Relaxed structures: ZrAu

In ZrAu, one Au atom in 16 was replaced by Li, Ag or Pt. All runs used one cell of 32 atoms, in which the atoms and the lattice relaxed.

ZrAu (P4/mmm), relaxed in r2SCAN:
{"group": "P4/mmm", "cell": {"a": 3.074, "c": 4.117}, "sites": [["Au", "1d", 0.5, 0.5, 0.5], ["Zr", "1a", 0, 0, 0]]}

ZrAu (P4/mmm), relaxed in PBEsol:
{"group": "P4/mmm", "cell": {"a": 3.024, "c": 4.122}, "sites": [["Au", "1d", 0.5, 0.5, 0.5], ["Zr", "1a", 0, 0, 0]]}

ZrAu (P4/mmm), relaxed in HSE06:
{"group": "P4/mmm", "cell": {"a": 3.098, "c": 4.064}, "sites": [["Au", "1d", 0.5, 0.5, 0.5], ["Zr", "1a", 0, 0, 0]]}

ZrAu (P4/mmm), relaxed in HISS:
{"group": "P4/mmm", "cell": {"a": 3.151, "c": 3.96}, "sites": [["Au", "1d", 0.5, 0.5, 0.5], ["Zr", "1a", 0, 0, 0]]}

Li substituting for Au in ZrAu (P4/mmm), 1 in 16, relaxed in r2SCAN:
{"group": "I4/mmm", "cell": {"a": 8.767, "c": 16.241}, "sites": [["Au", "2a", 0, 0, 0], ["Au", "4c", 0, 0.5, 0], ["Au", "4d", 0, 0.5, 0.25], ["Au", "4e", 0, 0, 0.2591], ["Au", "8f", 0.25, 0.25, 0.25], ["Au", "8h", 0.2378, 0.2378, 0.5], ["Li", "2b", 0, 0, 0.5], ["Zr", "16n", 0, 0.2434, 0.1242], ["Zr", "16n", 0, 0.2603, 0.3737]]}

Li substituting for Au in ZrAu (P4/mmm), 1 in 16, relaxed in PBEsol:
{"group": "I4/mmm", "cell": {"a": 8.55, "c": 16.476}, "sites": [["Au", "2a", 0, 0, 0], ["Au", "4c", 0, 0.5, 0], ["Au", "4d", 0, 0.5, 0.25], ["Au", "4e", 0, 0, 0.2534], ["Au", "8f", 0.25, 0.25, 0.25], ["Au", "8h", 0.2428, 0.2428, 0.5], ["Li", "2b", 0, 0, 0.5], ["Zr", "16n", 0, 0.2467, 0.1243], ["Zr", "16n", 0, 0.2559, 0.3738]]}

Li substituting for Au in ZrAu (P4/mmm), 1 in 16, relaxed in HSE06:
{"group": "I4/mmm", "cell": {"a": 8.909, "c": 15.826}, "sites": [["Au", "2a", 0, 0, 0], ["Au", "4c", 0, 0.5, 0], ["Au", "4d", 0, 0.5, 0.25], ["Au", "4e", 0, 0, 0.2639], ["Au", "8f", 0.25, 0.25, 0.25], ["Au", "8h", 0.2352, 0.2352, 0.5], ["Li", "2b", 0, 0, 0.5], ["Zr", "16n", 0, 0.2415, 0.1248], ["Zr", "16n", 0, 0.2612, 0.3743]]}

Li substituting for Au in ZrAu (P4/mmm), 1 in 16, relaxed in HISS (doubtful: it relaxed to a cell whose proportions differ from the given one's by over 8%):
{"group": "I4/mmm", "cell": {"a": 9.051, "c": 15.437}, "sites": [["Au", "2a", 0, 0, 0], ["Au", "4c", 0, 0.5, 0], ["Au", "4d", 0, 0.5, 0.25], ["Au", "4e", 0, 0, 0.2684], ["Au", "8f", 0.25, 0.25, 0.25], ["Au", "8h", 0.2333, 0.2333, 0.5], ["Li", "2b", 0, 0, 0.5], ["Zr", "16n", 0, 0.2404, 0.1252], ["Zr", "16n", 0, 0.2604, 0.3751]]}

Ag substituting for Au in ZrAu (P4/mmm), 1 in 16, relaxed in r2SCAN:
{"group": "I4/mmm", "cell": {"a": 8.698, "c": 16.469}, "sites": [["Ag", "2b", 0, 0, 0.5], ["Au", "2a", 0, 0, 0], ["Au", "4c", 0, 0.5, 0], ["Au", "4d", 0, 0.5, 0.25], ["Au", "4e", 0, 0, 0.2525], ["Au", "8f", 0.25, 0.25, 0.25], ["Au", "8h", 0.2458, 0.2458, 0.5], ["Zr", "16n", 0, 0.2475, 0.1245], ["Zr", "16n", 0, 0.2542, 0.374]]}

Ag substituting for Au in ZrAu (P4/mmm), 1 in 16, relaxed in PBEsol:
{"group": "I4/mmm", "cell": {"a": 8.549, "c": 16.506}, "sites": [["Ag", "2b", 0, 0, 0.5], ["Au", "2a", 0, 0, 0], ["Au", "4c", 0, 0.5, 0], ["Au", "4d", 0, 0.5, 0.25], ["Au", "4e", 0, 0, 0.251], ["Au", "8f", 0.25, 0.25, 0.25], ["Au", "8h", 0.2473, 0.2473, 0.5], ["Zr", "16n", 0, 0.2487, 0.1246], ["Zr", "16n", 0, 0.2525, 0.3742]]}

Ag substituting for Au in ZrAu (P4/mmm), 1 in 16, relaxed in HSE06:
{"group": "I4/mmm", "cell": {"a": 8.859, "c": 15.99}, "sites": [["Ag", "2b", 0, 0, 0.5], ["Au", "2a", 0, 0, 0], ["Au", "4c", 0, 0.5, 0], ["Au", "4d", 0, 0.5, 0.25], ["Au", "4e", 0, 0, 0.258], ["Au", "8f", 0.25, 0.25, 0.25], ["Au", "8h", 0.2432, 0.2432, 0.5], ["Zr", "16n", 0, 0.2444, 0.1248], ["Zr", "16n", 0, 0.2577, 0.3741]]}

Ag substituting for Au in ZrAu (P4/mmm), 1 in 16, relaxed in HISS:
{"group": "I4/mmm", "cell": {"a": 8.931, "c": 15.803}, "sites": [["Ag", "2b", 0, 0, 0.5], ["Au", "2a", 0, 0, 0], ["Au", "4c", 0, 0.5, 0], ["Au", "4d", 0, 0.5, 0.25], ["Au", "4e", 0, 0, 0.2594], ["Au", "8f", 0.25, 0.25, 0.25], ["Au", "8h", 0.2418, 0.2418, 0.5], ["Zr", "16n", 0, 0.2442, 0.1249], ["Zr", "16n", 0, 0.2574, 0.3743]]}

Pt substituting for Au in ZrAu (P4/mmm), 1 in 16, relaxed in r2SCAN:
{"group": "I4/mmm", "cell": {"a": 8.751, "c": 16.23}, "sites": [["Au", "2a", 0, 0, 0], ["Au", "4c", 0, 0.5, 0], ["Au", "4d", 0, 0.5, 0.25], ["Au", "4e", 0, 0, 0.2468], ["Au", "8f", 0.25, 0.25, 0.25], ["Au", "8h", 0.2472, 0.2472, 0], ["Pt", "2b", 0, 0, 0.5], ["Zr", "16n", 0, 0.2445, 0.3773], ["Zr", "16n", 0, 0.2539, 0.1256]]}

Pt substituting for Au in ZrAu (P4/mmm), 1 in 16, relaxed in PBEsol:
{"group": "I4/mmm", "cell": {"a": 8.563, "c": 16.392}, "sites": [["Au", "2a", 0, 0, 0], ["Au", "4c", 0, 0.5, 0], ["Au", "4d", 0, 0.5, 0.25], ["Au", "4e", 0, 0, 0.2485], ["Au", "8f", 0.25, 0.25, 0.25], ["Au", "8h", 0.2492, 0.2492, 0], ["Pt", "2b", 0, 0, 0.5], ["Zr", "16n", 0, 0.2461, 0.3768], ["Zr", "16n", 0, 0.2521, 0.1253]]}

Pt substituting for Au in ZrAu (P4/mmm), 1 in 16, relaxed in HSE06:
{"group": "I4/mmm", "cell": {"a": 8.853, "c": 15.926}, "sites": [["Au", "2a", 0, 0, 0], ["Au", "4c", 0, 0.5, 0], ["Au", "4d", 0, 0.5, 0.25], ["Au", "4e", 0, 0, 0.2436], ["Au", "8f", 0.25, 0.25, 0.25], ["Au", "8h", 0.2451, 0.2451, 0], ["Pt", "2b", 0, 0, 0.5], ["Zr", "16n", 0, 0.2426, 0.3774], ["Zr", "16n", 0, 0.2562, 0.1256]]}

Pt substituting for Au in ZrAu (P4/mmm), 1 in 16, relaxed in HISS:
{"group": "I4/mmm", "cell": {"a": 8.934, "c": 15.708}, "sites": [["Au", "2a", 0, 0, 0], ["Au", "4c", 0, 0.5, 0], ["Au", "4d", 0, 0.5, 0.25], ["Au", "4e", 0, 0, 0.2418], ["Au", "8f", 0.25, 0.25, 0.25], ["Au", "8h", 0.2438, 0.2438, 0], ["Pt", "2b", 0, 0, 0.5], ["Zr", "16n", 0, 0.2422, 0.3771], ["Zr", "16n", 0, 0.2562, 0.1256]]}
